Relaxed structures: YMnNi4

In YMnNi4, one Y atom in 4 was replaced by Ca or Sr. All runs used one cell of 24 atoms, in which the atoms and the lattice relaxed.

YMnNi4 (F-43m), spin-polarized, relaxed in SOGGA (VASP):
{"group": "F-43m", "cell": {"a": 6.808}, "sites": [["Mn", "4c", 0.25, 0.25, 0.25], ["Ni", "16e", 0.124, 0.124, 0.624], ["Y", "4a", 0, 0, 0]]}

YMnNi4 (F-43m), spin-polarized, relaxed in r2SCAN+rVV10 (our DFT code):
{"group": "F-43m", "cell": {"a": 6.862}, "sites": [["Mn", "4c", 0.25, 0.25, 0.25], ["Ni", "16e", 0.1237, 0.1237, 0.6237], ["Y", "4a", 0, 0, 0]]}

Ca substituting for Y in YMnNi4 (F-43m), 1 in 4, spin-polarized, relaxed in r2SCAN (our DFT code):
{"group": "P-43m", "cell": {"a": 6.887}, "sites": [["Ca", "1a", 0, 0, 0], ["Mn", "4e", 0.2477, 0.2477, 0.2477], ["Ni", "4e", 0.3763, 0.3763, 0.6237], ["Ni", "12i", 0.1246, 0.1246, 0.6226], ["Y", "3c", 0, 0.5, 0.5]]}

Ca substituting for Y in YMnNi4 (F-43m), 1 in 4, spin-polarized, relaxed in PBEsol (our DFT code):
{"group": "P-43m", "cell": {"a": 6.826}, "sites": [["Ca", "1a", 0, 0, 0], ["Mn", "4e", 0.248, 0.248, 0.248], ["Ni", "4e", 0.3761, 0.3761, 0.6239], ["Ni", "12i", 0.1246, 0.1246, 0.623], ["Y", "3c", 0, 0.5, 0.5]]}

Ca substituting for Y in YMnNi4 (F-43m), 1 in 4, spin-polarized, relaxed in SOGGA (VASP):
{"group": "P-43m", "cell": {"a": 6.808}, "sites": [["Ca", "1a", 0, 0, 0], ["Mn", "4e", 0.2484, 0.2484, 0.2484], ["Ni", "4e", 0.3761, 0.3761, 0.6239], ["Ni", "12i", 0.1247, 0.1247, 0.6229], ["Y", "3c", 0, 0.5, 0.5]]}

Ca substituting for Y in YMnNi4 (F-43m), 1 in 4, spin-polarized, relaxed in r2SCAN+rVV10 (our DFT code):
{"group": "P-43m", "cell": {"a": 6.861}, "sites": [["Ca", "1a", 0, 0, 0], ["Mn", "4e", 0.2476, 0.2476, 0.2476], ["Ni", "4e", 0.3763, 0.3763, 0.6237], ["Ni", "12i", 0.1245, 0.1245, 0.6228], ["Y", "3c", 0, 0.5, 0.5]]}

Ca substituting for Y in YMnNi4 (F-43m), 1 in 4, spin-polarized, relaxed in HSE06 (our DFT code):
{"group": "P-43m", "cell": {"a": 6.943}, "sites": [["Ca", "1a", 0, 0, 0], ["Mn", "4e", 0.2476, 0.2476, 0.2476], ["Ni", "4e", 0.3767, 0.3767, 0.6233], ["Ni", "12i", 0.1249, 0.1249, 0.6213], ["Y", "3c", 0, 0.5, 0.5]]}

Sr substituting for Y in YMnNi4 (F-43m), 1 in 4, spin-polarized, relaxed in r2SCAN (our DFT code):
{"group": "P-43m", "cell": {"a": 6.925}, "sites": [["Mn", "4e", 0.2536, 0.2536, 0.2536], ["Ni", "4e", 0.3767, 0.3767, 0.6233], ["Ni", "12i", 0.127, 0.127, 0.6178], ["Sr", "1a", 0, 0, 0], ["Y", "3c", 0, 0.5, 0.5]]}

Sr substituting for Y in YMnNi4 (F-43m), 1 in 4, spin-polarized, relaxed in PBEsol (our DFT code):
{"group": "P-43m", "cell": {"a": 6.86}, "sites": [["Mn", "4e", 0.2538, 0.2538, 0.2538], ["Ni", "4e", 0.3764, 0.3764, 0.6236], ["Ni", "12i", 0.1268, 0.1268, 0.6188], ["Sr", "1a", 0, 0, 0], ["Y", "3c", 0, 0.5, 0.5]]}

Sr substituting for Y in YMnNi4 (F-43m), 1 in 4, spin-polarized, relaxed in SOGGA (VASP):
{"group": "P-43m", "cell": {"a": 6.842}, "sites": [["Mn", "4e", 0.2536, 0.2536, 0.2536], ["Ni", "4e", 0.3764, 0.3764, 0.6236], ["Ni", "12i", 0.1268, 0.1268, 0.6189], ["Sr", "1a", 0, 0, 0], ["Y", "3c", 0, 0.5, 0.5]]}

Sr substituting for Y in YMnNi4 (F-43m), 1 in 4, spin-polarized, relaxed in r2SCAN+rVV10 (our DFT code):
{"group": "P-43m", "cell": {"a": 6.897}, "sites": [["Mn", "4e", 0.2532, 0.2532, 0.2532], ["Ni", "4e", 0.3766, 0.3766, 0.6234], ["Ni", "12i", 0.1268, 0.1268, 0.6182], ["Sr", "1a", 0, 0, 0], ["Y", "3c", 0, 0.5, 0.5]]}

Sr substituting for Y in YMnNi4 (F-43m), 1 in 4, spin-polarized, relaxed in HSE06 (our DFT code):
{"group": "P-43m", "cell": {"a": 6.981}, "sites": [["Mn", "4e", 0.2541, 0.2541, 0.2541], ["Ni", "4e", 0.3769, 0.3769, 0.6231], ["Ni", "12i", 0.1271, 0.1271, 0.6169], ["Sr", "1a", 0, 0, 0], ["Y", "3c", 0, 0.5, 0.5]]}
